Relaxed structures: Cu3Sn

In Cu3Sn, one Cu atom in 18 was replaced by Ga, Pd or Sb. All runs used one cell of 24 atoms, in which the atoms and the lattice relaxed.

Ga substituting for Cu in Cu3Sn (P63/mmc), 1 in 18, relaxed in r2SCAN:
24
Lattice="-2.7955 4.827 4.2431 -2.7955 -4.827 4.2431 5.5897 0 4.2422" pbc="T T T"
Cu -1.329 -0.76 3.195
Cu 1.316 -0.775 3.19
Cu 0.019 1.467 3.202
Cu -1.568 -4.124 5.31
Sn -2.882 -1.654 5.326
Sn 2.881 -1.654 5.281
Ga -0.001 -1.188 5.303
Cu 4.272 0.703 5.314
Cu -1.399 0.854 5.302
Cu 1.397 0.854 5.305
Sn -0.001 3.243 5.303
Cu -2.77 3.286 5.33
Sn 0.023 -3.26 7.381
Cu 2.794 -3.307 7.425
Cu -1.317 -0.775 7.417
Cu 1.328 -0.76 7.412
Cu -4.322 -0.747 7.43
Cu -0.02 1.467 7.405
Sn 2.794 1.619 7.425
Cu 1.525 4.08 7.42
Sn -2.819 1.567 7.469
Cu -0.027 -1.541 9.52
Cu -1.229 0.703 9.54
Cu 1.316 0.703 9.535

Ga substituting for Cu in Cu3Sn (P63/mmc), 1 in 18, relaxed in PBEsol:
24
Lattice="-2.7787 4.7953 4.2296 -2.7787 -4.7953 4.2296 5.556 0 4.2287" pbc="T T T"
Cu -1.326 -0.758 3.185
Cu 1.307 -0.771 3.177
Cu 0.018 1.462 3.192
Cu -1.541 -4.084 5.293
Sn -2.864 -1.641 5.312
Sn 2.863 -1.641 5.262
Ga -0.001 -1.207 5.287
Cu 4.251 0.701 5.299
Cu -1.384 0.84 5.282
Cu 1.382 0.84 5.291
Sn -0.001 3.22 5.287
Cu -2.752 3.27 5.312
Cu 2.777 -3.281 7.401
Sn 0.021 -3.241 7.369
Cu -1.309 -0.771 7.396
Cu 1.325 -0.758 7.389
Cu -4.293 -0.743 7.409
Cu -0.019 1.462 7.382
Sn -2.801 1.555 7.434
Sn 2.777 1.609 7.401
Cu 1.513 4.052 7.394
Cu -0.028 -1.526 9.491
Cu -1.239 0.711 9.51
Cu 1.304 0.701 9.503

Ga substituting for Cu in Cu3Sn (P63/mmc), 1 in 18, relaxed in HSE06:
24
Lattice="-2.8121 4.8474 4.3079 -2.8121 -4.8474 4.3079 5.6232 0 4.3072" pbc="T T T"
Cu -1.341 -0.771 3.246
Cu 1.333 -0.781 3.237
Cu 0.019 1.513 3.246
Cu -1.521 -4.099 5.389
Sn -2.905 -1.651 5.4
Sn 2.904 -1.651 5.369
Ga 0 -1.305 5.385
Cu 4.304 0.718 5.402
Cu -1.377 0.825 5.372
Cu 1.376 0.825 5.397
Cu -2.775 3.304 5.398
Sn 0 3.26 5.385
Sn 0.019 -3.277 7.537
Cu 2.811 -3.308 7.538
Cu -4.323 -0.762 7.547
Cu -1.334 -0.781 7.532
Cu 1.34 -0.771 7.524
Cu -0.02 1.513 7.523
Sn -2.832 1.57 7.54
Sn 2.811 1.62 7.538
Cu 1.51 4.085 7.53
Cu -0.038 -1.543 9.679
Cu -1.292 0.749 9.688
Cu 1.318 0.718 9.674

Pd substituting for Cu in Cu3Sn (P63/mmc), 1 in 18, relaxed in r2SCAN:
24
Lattice="-2.7691 4.7788 4.2903 -2.7691 -4.7788 4.2903 5.5333 0 4.2872" pbc="T T T"
Cu -1.322 -0.727 3.183
Cu 1.293 -0.723 3.183
Cu -0.007 1.479 3.224
Cu -1.511 -4.043 5.358
Sn -2.773 -1.597 5.373
Pd -0.002 -1.604 5.362
Sn 2.769 -1.597 5.351
Cu 4.239 0.744 5.359
Cu -1.29 0.768 5.36
Cu 1.286 0.768 5.363
Sn -0.002 3.206 5.362
Cu -2.767 3.298 5.355
Cu 2.765 -3.284 7.505
Sn 0 -3.205 7.536
Cu -4.256 -0.735 7.505
Cu -1.297 -0.723 7.54
Cu 1.318 -0.727 7.54
Cu 0.003 1.479 7.499
Sn -2.773 1.574 7.478
Sn 2.765 1.606 7.505
Cu 1.483 4.044 7.508
Cu -0.006 -1.48 9.658
Cu -1.262 0.736 9.655
Cu 1.291 0.744 9.651

Pd substituting for Cu in Cu3Sn (P63/mmc), 1 in 18, relaxed in PBEsol:
24
Lattice="-2.7545 4.7507 4.2704 -2.7545 -4.7507 4.2704 5.5044 0 4.2675" pbc="T T T"
Cu -1.315 -0.725 3.171
Cu 1.288 -0.722 3.17
Cu -0.008 1.475 3.209
Cu -1.497 -4.016 5.334
Sn -2.759 -1.587 5.347
Pd -0.002 -1.595 5.337
Sn 2.755 -1.587 5.327
Cu 4.216 0.741 5.335
Cu -1.284 0.764 5.336
Cu 1.28 0.764 5.338
Sn -0.002 3.188 5.337
Cu -2.751 3.277 5.33
Sn -2.758 1.564 7.442
Cu 2.75 -3.262 7.471
Sn 0 -3.187 7.502
Cu -4.231 -0.734 7.471
Cu -1.292 -0.722 7.503
Cu 1.312 -0.725 7.503
Cu 0.004 1.475 7.465
Sn 2.75 1.595 7.471
Cu 1.473 4.017 7.474
Cu -0.007 -1.474 9.614
Cu -1.261 0.735 9.61
Cu 1.285 0.741 9.606

Pd substituting for Cu in Cu3Sn (P63/mmc), 1 in 18, relaxed in HSE06:
24
Lattice="-2.7791 4.8082 4.3557 -2.7791 -4.8082 4.3557 5.5538 0 4.3528" pbc="T T T"
Cu -1.335 -0.739 3.234
Cu 1.315 -0.74 3.238
Cu -0.006 1.509 3.273
Cu -1.507 -4.067 5.442
Sn -2.771 -1.611 5.449
Pd -0.002 -1.62 5.443
Sn 2.768 -1.611 5.438
Cu -1.31 0.783 5.446
Cu 1.306 0.783 5.441
Cu 4.225 0.76 5.439
Sn -0.002 3.229 5.443
Cu -2.78 3.298 5.436
Cu 2.775 -3.291 7.62
Sn 0 -3.216 7.633
Cu -4.251 -0.753 7.617
Cu -1.319 -0.74 7.649
Cu 0.002 1.509 7.614
Sn -2.783 1.592 7.61
Sn 2.775 1.617 7.62
Cu 1.469 4.055 7.626
Cu 1.332 -0.739 7.652
Cu -0.002 -1.51 9.807
Cu -1.276 0.741 9.801
Cu 1.325 0.76 9.801

Sb substituting for Cu in Cu3Sn (P63/mmc), 1 in 18, relaxed in r2SCAN:
24
Lattice="-2.8608 4.9861 4.2235 -2.8608 -4.9861 4.2235 5.6848 0 4.1989" pbc="T T T"
Cu -1.563 -0.82 3.143
Cu 1.53 -0.76 3.138
Cu -0.019 1.297 3.226
Sn 3.045 -1.839 5.137
Cu 1.555 1.079 5.235
Cu -1.682 -4.284 5.293
Sb -0.015 -0.95 5.269
Cu 4.323 0.636 5.283
Cu -1.586 1.079 5.303
Sn -0.015 3.343 5.269
Sn -3.076 -1.839 5.401
Cu -2.79 3.429 5.372
Sn 0.058 -3.389 7.274
Cu -0.012 1.297 7.312
Cu 2.827 -3.375 7.369
Cu -1.561 -0.76 7.4
Cu 1.532 -0.82 7.395
Cu -4.48 -0.716 7.406
Sn 2.827 1.746 7.369
Cu 1.589 4.27 7.356
Sn -2.95 1.597 7.488
Cu -0.102 -1.557 9.39
Cu 1.331 0.636 9.454
Cu -1.21 0.702 9.469

Sb substituting for Cu in Cu3Sn (P63/mmc), 1 in 18, relaxed in PBEsol:
24
Lattice="-2.8639 4.9096 4.2112 -2.8639 -4.9096 4.2112 5.6835 0 4.1817" pbc="T T T"
Cu -1.569 -0.797 3.136
Cu 1.517 -0.762 3.112
Cu -0.022 1.29 3.243
Sn 3.036 -1.788 5.108
Cu 1.617 1 5.211
Cu -1.696 -4.203 5.287
Sb -0.018 -0.958 5.252
Cu 4.324 0.645 5.26
Cu -1.654 1 5.292
Sn -0.018 3.258 5.252
Sn -3.073 -1.788 5.396
Cu -2.81 3.368 5.363
Sn 0.057 -3.332 7.236
Cu 2.823 -3.298 7.343
Cu -0.015 1.29 7.26
Sn 2.823 1.733 7.343
Cu 1.591 4.21 7.314
Cu -1.554 -0.762 7.392
Cu 1.532 -0.797 7.367
Cu -4.492 -0.7 7.401
Sn -2.958 1.578 7.479
Cu -0.091 -1.541 9.352
Cu 1.322 0.645 9.425
Cu -1.205 0.706 9.428

Sb substituting for Cu in Cu3Sn (P63/mmc), 1 in 18, relaxed in r2SCAN+SOC:
24
Lattice="-2.8586 4.9877 4.2246 -2.8586 -4.9877 4.2246 5.679 0 4.1991" pbc="T T T"
Cu -1.559 -0.825 3.144
Cu 1.527 -0.759 3.14
Cu -0.02 1.298 3.222
Sn 3.042 -1.842 5.139
Cu 1.542 1.09 5.237
Cu -1.675 -4.283 5.293
Sb -0.016 -0.954 5.27
Cu 4.319 0.634 5.285
Cu -1.574 1.09 5.303
Sn -0.016 3.35 5.27
Sn -3.074 -1.842 5.402
Cu -2.787 3.431 5.371
Sn 0.057 -3.393 7.282
Cu -0.012 1.298 7.318
Cu 2.824 -3.379 7.37
Cu -1.559 -0.759 7.4
Cu 1.528 -0.825 7.397
Cu -4.475 -0.719 7.408
Sn 2.824 1.743 7.37
Cu 1.585 4.269 7.357
Sn -2.947 1.595 7.483
Cu -0.104 -1.557 9.394
Cu 1.328 0.634 9.454
Cu -1.215 0.705 9.471

Sb substituting for Cu in Cu3Sn (P63/mmc), 1 in 18, relaxed in HSE06:
24
Lattice="-2.8689 4.9189 4.3221 -2.8689 -4.9189 4.3221 5.7399 0 4.3234" pbc="T T T"
Cu -1.475 -0.763 3.23
Cu 1.413 -0.774 3.191
Cu 0.046 1.49 3.261
Sn 3.067 -1.721 5.342
Cu -1.592 -4.177 5.401
Sb 0.001 -1.267 5.403
Cu 4.425 0.674 5.449
Cu -1.418 0.958 5.355
Cu -2.798 3.345 5.441
Sn 0.001 3.332 5.403
Sn -3.065 -1.721 5.464
Cu 1.419 0.958 5.451
Sn -2.917 1.512 7.509
Cu -0.044 1.49 7.545
Cu 1.595 4.163 7.544
Sn 0.05 -3.407 7.62
Cu 2.871 -3.319 7.565
Cu -4.462 -0.756 7.584
Cu -1.411 -0.774 7.615
Cu 1.476 -0.763 7.577
Sn 2.871 1.679 7.565
Cu -0.07 -1.574 9.688
Cu -1.275 0.741 9.727
Cu 1.317 0.674 9.68
